Trigonal Be2HgZn3S6 from first principles

Be2HgZn3S6 was modelled from Mg2HgZn3S6 (P3m1; itself made from ZnS by substitution) by replacing Mg by Be.

Structure relaxed by r2SCAN in the program VASP. Also run on that structure: the hybrid HSE06@PBE (GPAW) and PBE+U (VASP; U = 7.5 eV on Zn d). Relaxed separately: PBEsol (GPAW).

Computing times, on virtual CPUs of a shared server
Method | k-points | One run
r2SCAN (VASP) | 8×8×2 | not given
PBEsol (GPAW) | 8×8×2 | 3.4 min on 4 CPUs
PBE+U (VASP) | 8×8×2 | not given
HSE06@PBE (GPAW) | 4×4×1 | 2.4 min on 2 CPUs
One run is the wall time to compute the 12-atom cell from scratch, at fixed geometry with those k-points, plus any analysis of its bands, orbitals and charges, which differs between methods.

Spin-orbit coupling is left out of the properties listed below, though the crystal holds Hg. The formation energy's elemental references include the S8 molecule.

The crystal is trigonal (P3m1). Its primitive cell in fractional coordinates:
a, b, c = 3.727, 3.727, 18.737 Å; α, β, γ = 90°, 90°, 120°
Be 0.3333 0.6667 0.842
Be 0.6667 0.3333 0.9882
S 0.3333 0.6667 0.9535
S 0 0 0.4701
S 0 0 0.808
S 0.3333 0.6667 0.2675
S 0.6667 0.3333 0.6386
S 0.6667 0.3333 0.0998
Zn 0 0 0.6845
Zn 0.3333 0.6667 0.145
Zn 0.6667 0.3333 0.5151
Hg 0 0 0.3376

Be has 4 S at 2.09 to 2.25 Å; Zn has 4 S at 2.29 to 2.32 Å; Hg has 4 S at 2.48 to 2.52 Å.

At 0 K, the machine-learned potential MACE-MPA-0+D3(BJ) finds no imaginary vibration in a supercell of 48 atoms.

Property | Method and value
Band gap (eV) | r2SCAN gives 1.35, HSE06@PBE gives 1.92, PBEsol gives 0.97, PBE+U gives 1.08
Formation energy (eV/atom) | PBEsol gives −0.746
Volume per atom (Å³) | r2SCAN gives 18.78, PBEsol gives 18.47
Harmonic-mean electron mass (m_e) | r2SCAN gives 0.314
Harmonic-mean hole mass (m_e) | r2SCAN gives 0.63

In r2SCAN the gap is direct; the valence edge is mainly S p; the conduction edge is mainly S s, Hg s and S p.